Relaxed structures: Ga2NAs

One point defect at a time was put into Ga2NAs: Ga vacancy (site 1 of 2); Ga vacancy (site 2 of 2); As-on-Ga antisite (site 2 of 2). The perfect cell has 32 atoms. Its lattice was held, and the atoms relaxed.

Ga2NAs (Pmc21), relaxed in r2SCAN:
{"group": "Pmc2_1", "cell": {"a": 3.584, "b": 6.222, "c": 5.866}, "sites": [["As", "2a", 0, 0.3297, 0.3737], ["Ga", "2a", 0, 0.2872, 0.9638], ["Ga", "2b", 0.5, 0.1306, 0.5375], ["N", "2b", 0.5, 0.148, 0.875]]}

A neutral Ga vacancy (site 1 of 2) in Ga2NAs (Pmc21), 32-atom cell, relaxed in r2SCAN:
31
Lattice="0 6.2216 5.8656 0 -6.2216 5.8656 7.1676 0 5.8656" pbc="T T T"
Ga 0.106 -1.751 3.195
As 0.472 1.974 3.66
N 1.792 -1.103 3.861
Ga 5.38 -0.765 5.614
Ga 1.792 -0.839 5.728
Ga 0.066 -4.418 6.026
Ga 0.042 1.785 6.088
Ga 3.542 1.785 6.088
N 5.396 0.938 6.564
As 0.039 4.185 6.627
As 3.645 -2.073 6.679
N 1.792 0.905 6.672
Ga 5.549 0.768 8.523
Ga 1.792 0.857 8.631
Ga 0.018 -1.82 9.07
Ga 3.566 -1.82 9.07
Ga 3.478 4.471 9.061
As 3.112 -4.248 9.526
N 1.792 -0.896 9.501
N 5.421 -0.923 9.533
As 3.762 2.071 9.489
N 5.33 5.298 9.533
Ga 5.372 -0.765 11.48
Ga 1.792 -0.694 11.451
Ga 3.518 1.804 11.892
N 1.792 1.017 12.204
N 5.355 0.938 12.43
As 7.106 -2.073 12.545
As 3.545 -2.037 12.493
Ga 5.202 0.768 14.388
As 6.989 2.071 15.355

A neutral Ga vacancy (site 1 of 2) in Ga2NAs (Pmc21), 32-atom cell, relaxed in PBEsol:
31
Lattice="0 6.2275 5.8562 0 -6.2275 5.8562 7.1468 0 5.8562" pbc="T T T"
Ga 0.104 -1.735 3.191
As 0.471 1.968 3.643
N 1.787 -1.06 3.843
Ga 5.366 -0.766 5.601
Ga 1.787 -0.836 5.719
Ga 0.064 -4.43 6.025
Ga 0.038 1.775 6.075
Ga 3.535 1.775 6.075
N 5.381 0.937 6.551
As 0.04 4.176 6.615
As 3.637 -2.083 6.671
N 1.787 0.903 6.66
Ga 5.532 0.77 8.507
Ga 1.787 0.855 8.617
Ga 3.469 4.493 9.047
Ga 0.014 -1.824 9.067
Ga 3.559 -1.824 9.067
As 3.102 -4.259 9.499
N 1.787 -0.896 9.483
N 5.403 -0.922 9.513
As 3.75 2.087 9.475
N 5.317 5.306 9.513
Ga 1.787 -0.694 11.431
Ga 5.354 -0.766 11.457
Ga 3.509 1.797 11.881
N 1.787 1.009 12.211
N 5.339 0.937 12.407
As 3.533 -2.051 12.471
As 7.084 -2.083 12.527
Ga 5.188 0.77 14.363
As 6.97 2.087 15.331

A neutral Ga vacancy (site 2 of 2) in Ga2NAs (Pmc21), 32-atom cell, relaxed in r2SCAN:
31
Lattice="0 6.2216 5.8656 0 -6.2216 5.8656 7.1676 0 5.8656" pbc="T T T"
Ga 1.839 0.768 2.637
Ga 0 -1.868 3.172
As 0 2.068 3.606
N 1.786 -0.908 3.671
As 0 -4.178 4.016
Ga 1.689 -0.779 5.64
Ga 5.373 -0.692 5.585
Ga 0 1.834 6.031
Ga 3.467 1.773 6.109
As 0 -2.299 6.54
As 3.544 -2.071 6.61
N 1.695 0.946 6.588
As 0 4.224 6.6
N 4.938 0.752 6.679
Ga 5.328 0.768 8.503
Ga 1.681 0.853 8.559
Ga 0 -1.746 8.903
Ga 3.586 -1.754 9.018
Ga 3.582 4.468 9.018
N 1.796 -0.883 9.504
N 5.381 -0.908 9.537
N 5.372 5.338 9.504
As 3.605 -4.131 9.573
As 3.562 2.091 9.573
Ga 5.478 -0.779 11.505
Ga 1.794 -0.692 11.451
Ga 3.701 1.773 11.974
As 3.624 -2.071 12.476
N 2.23 0.752 12.544
N 5.472 0.946 12.454
Ga 5.487 0.853 14.425

A neutral Ga vacancy (site 2 of 2) in Ga2NAs (Pmc21), 32-atom cell, relaxed in PBEsol:
31
Lattice="0 6.2275 5.8562 0 -6.2275 5.8562 7.1468 0 5.8562" pbc="T T T"
Ga 1.831 0.766 2.631
Ga 0 -1.871 3.181
As 0 2.083 3.595
N 1.778 -0.906 3.667
As 0 -4.176 4.066
Ga 1.676 -0.784 5.634
Ga 5.366 -0.691 5.568
Ga 0 1.831 6.015
Ga 3.453 1.77 6.102
As 0 -2.343 6.515
As 3.544 -2.075 6.596
N 1.686 0.942 6.577
As 0 4.215 6.597
N 4.936 0.756 6.66
Ga 5.316 0.766 8.487
Ga 1.659 0.859 8.545
Ga 0 -1.736 8.877
Ga 3.577 -1.745 9.007
Ga 3.57 4.482 9.007
N 1.786 -0.88 9.482
N 5.369 -0.906 9.523
N 5.361 5.348 9.482
As 3.598 -4.128 9.554
As 3.549 2.099 9.554
Ga 1.781 -0.691 11.425
Ga 5.471 -0.784 11.49
Ga 3.694 1.77 11.959
N 5.46 0.942 12.434
As 3.603 -2.075 12.452
N 2.211 0.756 12.516
Ga 5.488 0.859 14.401

A neutral As-on-Ga antisite (site 2 of 2) in Ga2NAs (Pmc21), 32-atom cell, relaxed in r2SCAN:
32
Lattice="0 6.2216 5.8656 0 -6.2216 5.8656 7.1676 0 5.8656" pbc="T T T"
Ga 1.868 0.828 2.676
Ga 0 -1.708 3.124
As 0 2.01 3.617
N 1.806 -0.898 3.66
Ga 1.802 -0.823 5.632
Ga 5.319 -0.802 5.649
Ga 0 1.797 6.049
Ga 3.437 1.776 6.083
As 0 -4.525 6.155
As 0 -2.082 6.578
As 3.578 -2.083 6.605
N 1.694 0.904 6.624
N 5.059 0.876 6.605
As 0 4.22 6.584
Ga 5.3 0.828 8.542
Ga 1.775 0.824 8.613
Ga 0 -1.821 9.02
Ga 3.58 -1.779 8.995
Ga 3.588 4.442 8.995
N 1.778 -0.919 9.526
N 5.362 -0.898 9.526
N 5.39 5.303 9.526
As 3.593 -4.144 9.558
As 0 2.139 9.587
As 3.575 2.078 9.558
Ga 1.849 -0.802 11.514
Ga 5.365 -0.823 11.497
Ga 3.731 1.776 11.949
As 3.589 -2.083 12.47
N 2.109 0.876 12.47
N 5.473 0.904 12.489
Ga 5.393 0.824 14.479

A neutral As-on-Ga antisite (site 2 of 2) in Ga2NAs (Pmc21), 32-atom cell, relaxed in PBEsol:
32
Lattice="0 6.2275 5.8562 0 -6.2275 5.8562 7.1468 0 5.8562" pbc="T T T"
Ga 1.863 0.827 2.67
Ga 0 -1.706 3.128
As 0 2.02 3.606
N 1.8 -0.894 3.653
Ga 1.794 -0.824 5.622
Ga 5.306 -0.801 5.633
Ga 0 1.793 6.04
Ga 3.425 1.771 6.075
As 0 -4.562 6.172
As 0 -2.101 6.567
As 3.57 -2.09 6.593
N 1.688 0.9 6.612
N 5.061 0.883 6.586
As 0 4.215 6.574
Ga 5.284 0.827 8.526
Ga 1.764 0.827 8.597
Ga 0 -1.813 9.005
Ga 3.569 -1.769 8.986
Ga 3.578 4.459 8.986
As 3.584 -4.138 9.539
N 1.772 -0.916 9.508
N 5.347 -0.894 9.509
As 3.562 2.089 9.539
N 5.374 5.312 9.508
As 0 2.145 9.584
Ga 1.841 -0.801 11.489
Ga 5.353 -0.824 11.478
Ga 3.722 1.771 11.931
As 3.577 -2.09 12.449
N 2.085 0.883 12.442
N 5.459 0.9 12.468
Ga 5.383 0.827 14.453
